Relaxed structures: W2Ir3Co3

In W2Ir3Co3, every Co atom was replaced by Ni or Pt. Each began in the structure of W2Ir3Co3, and the atoms and the lattice relaxed within its symmetry.

W2Ir3Pt3 (P-6m2), held on the lattice of W2Ir3Co3, relaxed in PBEsol (VASP):
{"group": "P-6m2", "cell": {"a": 5.352, "c": 4.184}, "sites": [["Ir", "3k", 0.3311, 0.1656, 0.5], ["Pt", "3j", 0.001, 0.5005, 0], ["W", "1a", 0, 0, 0], ["W", "1d", "1/3", "2/3", 0.5]]}
